Relaxed structures: TiWPt2Si4

In TiWPt2Si4, a fraction x of the Pt atoms was replaced by Co. Every composition used one cell of 16 atoms with 4 of these sites, and the atoms and the lattice relaxed.

TiWCoPtSi4 (Cm), unstable to distortion according to a learned potential, relaxed in PBEsol (VASP):
{"group": "Cm", "cell": {"a": 9.976, "b": 6.152, "c": 8.721, "beta": 124.88}, "sites": [["Co", "2a", 0.2528, 0.5, 0.2546], ["Co", "2a", 0.496, 0, 0.7427], ["Pt", "2a", 0.0074, 0, 0.7634], ["Pt", "2a", 0.2448, 0, 0.2392], ["Si", "2a", 0.0289, 0, 0.4898], ["Si", "2a", 0.0369, 0.5, 0.5035], ["Si", "2a", 0.4492, 0.5, 0.0026], ["Si", "2a", 0.4753, 0, 0.0048], ["Si", "4b", 0.1936, 0.2784, 0.9993], ["Si", "4b", 0.3098, 0.2511, 0.5006], ["Ti", "4b", 0.2497, 0.2456, 0.7481], ["W", "4b", 0.0013, 0.2538, 0.2516]]}

Ti2W2Co3PtSi8 (C2/m), unstable to distortion according to a learned potential, relaxed in PBEsol (VASP):
{"group": "C2/m", "cell": {"a": 9.97, "b": 5.958, "c": 8.728, "beta": 124.8}, "sites": [["Co", "2a", 0, 0, 0], ["Co", "4i", 0.2477, 0.5, 0.4956], ["Pt", "2b", 0, 0.5, 0], ["Si", "4i", 0.21, 0, 0.7401], ["Si", "4i", 0.2217, 0.5, 0.7461], ["Si", "8j", 0.0607, 0.2368, 0.2568], ["Ti", "4e", 0.25, 0.25, 0], ["W", "4h", 0, 0.2533, 0.5]]}
